Relaxed structures: Rh4P4Se3S

In Rh4P4Se3S, every Rh atom was replaced by Co or Ir. Each began in the structure of Rh4P4Se3S, and the atoms and the lattice relaxed within its symmetry.

Rh4P4Se3S (R3), relaxed in PBEsol (VASP):
{"group": "R3", "cell": {"a": 8.094, "c": 10.001}, "sites": [["P", "3a", 0, 0, 0.6089], ["P", "9b", 0.0901, 0.6785, 0.7953], ["Rh", "3a", 0, 0, 0.0124], ["Rh", "9b", 0.156, 0.8193, 0.3298], ["S", "3a", 0, 0, 0.388], ["Se", "9b", 0.0114, 0.2557, 0.8717]]}

Rh4P4Se3S (R3), relaxed in SCAN (VASP):
{"group": "R3", "cell": {"a": 8.134, "c": 10.022}, "sites": [["P", "3a", 0, 0, 0.6077], ["P", "9b", 0.0909, 0.6804, 0.7957], ["Rh", "3a", 0, 0, 0.0132], ["Rh", "9b", 0.1565, 0.8179, 0.3293], ["S", "3a", 0, 0, 0.3896], ["Se", "9b", 0.0135, 0.2566, 0.8715]]}

Co4P4Se3S (R3), relaxed in HSE06 (VASP):
{"group": "R3", "cell": {"a": 7.792, "c": 9.579}, "sites": [["Co", "3a", 0, 0, 0.0095], ["Co", "9b", 0.1575, 0.8234, 0.3308], ["P", "3a", 0, 0, 0.6112], ["P", "9b", 0.0891, 0.6754, 0.7943], ["S", "3a", 0, 0, 0.3853], ["Se", "9b", 0.0082, 0.254, 0.8729]]}

Co4P4Se3S (R3), relaxed in PBEsol (VASP):
{"group": "R3", "cell": {"a": 7.732, "c": 9.535}, "sites": [["Co", "3a", 0, 0, 0.0103], ["Co", "9b", 0.1562, 0.8225, 0.3307], ["P", "3a", 0, 0, 0.6135], ["P", "9b", 0.0872, 0.6717, 0.7936], ["S", "3a", 0, 0, 0.3817], ["Se", "9b", 0.0039, 0.252, 0.8738]]}

Co4P4Se3S (R3), relaxed in SCAN (VASP):
{"group": "R3", "cell": {"a": 7.802, "c": 9.59}, "sites": [["Co", "3a", 0, 0, 0.0104], ["Co", "9b", 0.1568, 0.822, 0.3305], ["P", "3a", 0, 0, 0.6118], ["P", "9b", 0.0889, 0.6748, 0.7941], ["S", "3a", 0, 0, 0.3847], ["Se", "9b", 0.0074, 0.2536, 0.873]]}

Ir4P4Se3S (R3), relaxed in PBEsol (VASP):
{"group": "R3", "cell": {"a": 8.121, "c": 10.045}, "sites": [["Ir", "3a", 0, 0, 0.0127], ["Ir", "9b", 0.1558, 0.8188, 0.3297], ["P", "3a", 0, 0, 0.6107], ["P", "9b", 0.0896, 0.6775, 0.7951], ["S", "3a", 0, 0, 0.3879], ["Se", "9b", 0.0124, 0.2563, 0.8714]]}

Ir4P4Se3S (R3), relaxed in r2SCAN (VASP):
{"group": "R3", "cell": {"a": 8.176, "c": 10.086}, "sites": [["Ir", "3a", 0, 0, 0.0134], ["Ir", "9b", 0.1559, 0.8176, 0.3293], ["P", "3a", 0, 0, 0.6096], ["P", "9b", 0.0904, 0.6792, 0.7954], ["S", "3a", 0, 0, 0.389], ["Se", "9b", 0.0139, 0.2569, 0.8713]]}

Ir4P4Se3S (R3), relaxed in SCAN (VASP):
{"group": "R3", "cell": {"a": 8.109, "c": 10.0}, "sites": [["Ir", "3a", 0, 0, 0.0119], ["Ir", "9b", 0.1572, 0.8192, 0.3298], ["P", "3a", 0, 0, 0.6108], ["P", "9b", 0.0898, 0.6781, 0.795], ["S", "3a", 0, 0, 0.3888], ["Se", "9b", 0.0137, 0.2568, 0.8714]]}

Co4P4Se3S (R3), held on the lattice of Rh4P4Se3S, relaxed in HSE06 (VASP):
{"group": "R3", "cell": {"a": 8.108, "c": 9.997}, "sites": [["Co", "3a", 0, 0, 0.0108], ["Co", "9b", 0.1573, 0.8216, 0.3301], ["P", "3a", 0, 0, 0.6083], ["P", "9b", 0.0908, 0.6787, 0.7952], ["S", "3a", 0, 0, 0.3888], ["Se", "9b", 0.0118, 0.2558, 0.8721]]}

Co4P4Se3S (R3), held on the lattice of Rh4P4Se3S, relaxed in PBEsol (VASP):
{"group": "R3", "cell": {"a": 8.094, "c": 10.001}, "sites": [["Co", "3a", 0, 0, 0.0122], ["Co", "9b", 0.1556, 0.8202, 0.3298], ["P", "3a", 0, 0, 0.6107], ["P", "9b", 0.0888, 0.6747, 0.7944], ["S", "3a", 0, 0, 0.3848], ["Se", "9b", 0.0071, 0.2536, 0.8731]]}

Co4P4Se3S (R3), held on the lattice of Rh4P4Se3S, relaxed in r2SCAN (VASP):
{"group": "R3", "cell": {"a": 8.169, "c": 10.062}, "sites": [["Co", "3a", 0, 0, 0.013], ["Co", "9b", 0.156, 0.8189, 0.3293], ["P", "3a", 0, 0, 0.6083], ["P", "9b", 0.0906, 0.6782, 0.7952], ["S", "3a", 0, 0, 0.3879], ["Se", "9b", 0.0109, 0.2553, 0.8724]]}

Co4P4Se3S (R3), held on the lattice of Rh4P4Se3S, relaxed in SCAN (VASP):
{"group": "R3", "cell": {"a": 8.135, "c": 10.022}, "sites": [["Co", "3a", 0, 0, 0.0127], ["Co", "9b", 0.1561, 0.8192, 0.3295], ["P", "3a", 0, 0, 0.6085], ["P", "9b", 0.0904, 0.6782, 0.7951], ["S", "3a", 0, 0, 0.3882], ["Se", "9b", 0.0112, 0.2554, 0.8723]]}
